Relaxed structures: PtPdSi

Superlattices of PtPdSi and PtPdGe were built with (001) interfaces. Each has n planes of Si and then n of Ge, and n was varied. Indices refer to the conventional cell of the ordered crystal (P4/nmm). Each stands free: its atoms and lattice relaxed, so the two kinds of layer share one in-plane lattice. The two pure crystals are given unstrained, in the same structure.

Pt2Pd2SiGe (P4mm), 1 + 1 superlattice, relaxed in PBEsol (VASP):
{"group": "P4mm", "cell": {"a": 3.802, "c": 6.305}, "sites": [["Ge", "1b", 0.5, 0.5, 0.7398], ["Pd", "1a", 0, 0, 0.6208], ["Pd", "1b", 0.5, 0.5, 0.3639], ["Pt", "2c", 0, 0.5, 0.01], ["Si", "1a", 0, 0, 0.2555]]}

Pt2Pd2SiGe (P4/nmm), 2 + 2 superlattice, relaxed in PBEsol (VASP):
{"group": "P4/nmm", "origin": 2, "cell": {"a": 3.802, "c": 12.603}, "sites": [["Ge", "2c", 0.25, 0.25, 0.6327], ["Pd", "2c", 0.25, 0.25, 0.3079], ["Pd", "2c", 0.25, 0.25, 0.8208], ["Pt", "2a", 0.25, 0.75, 0], ["Pt", "2b", 0.25, 0.75, 0.5], ["Si", "2c", 0.25, 0.25, 0.1253]]}
